Crystal record: CdSb4Te7 (P-3m1)

This crystal was modelled from GeSb4Te7 (P-3m1) by replacing Ge by Cd.

Method
We optimised the atoms and lattice with plane-wave rVV10 in the DFT code, keeping the symmetry. For comparison we relaxed it with r2SCAN+rVV10.

Computing times, on virtual CPUs of a shared Intel Xeon (Granite Rapids) server
Method | k-points | One run
rVV10 | 7×7×1 | 80 s on 1 CPU
r2SCAN+rVV10 | 7×7×1 | 44 s on 2 CPUs
One run is the wall time to compute the 12-atom cell from scratch, at fixed geometry with those k-points, plus any analysis of its bands, orbitals and charges, which differs between methods.

Spin-orbit coupling is left out of the properties listed below, though the crystal holds Te. The geometry comes from the rVV10 functional, which tends to make lattice constants too large, by up to about 3%.

Structure
The crystal is trigonal (P-3m1). Its primitive cell in extended XYZ format, in Å:
12
Lattice="2.2058 -3.8205 0 2.2058 3.8205 0 0 0 23.7039" pbc="T T T"
Cd 0 0 11.852
Sb 2.206 1.273 21.699
Sb 2.206 -1.273 8.113
Sb 2.206 -1.273 2.005
Sb 2.206 1.273 15.591
Te 2.206 -1.273 19.989
Te 2.206 1.273 3.714
Te 0 0 17.277
Te 2.206 1.273 10.14
Te 2.206 -1.273 13.564
Te 0 0 0
Te 0 0 6.426

Cd has 6 Te at 3.07 Å; Sb has 6 Te at 3.05 to 3.26 Å.

Properties
Band gap (eV): rVV10 gives 0.00, r2SCAN+rVV10 gives 0.28
Formation energy (eV/atom): rVV10 gives −0.151, r2SCAN+rVV10 gives −0.181
Volume per atom (Å³): rVV10 gives 33.29, r2SCAN+rVV10 gives 31.93
Bulk modulus (GPa): rVV10 gives 38
Highest TO phonon at Γ (cm⁻¹): rVV10 gives 155

It has no band gap in rVV10.

Stability
At 0 K, rVV10 finds no imaginary vibration at the zone centre.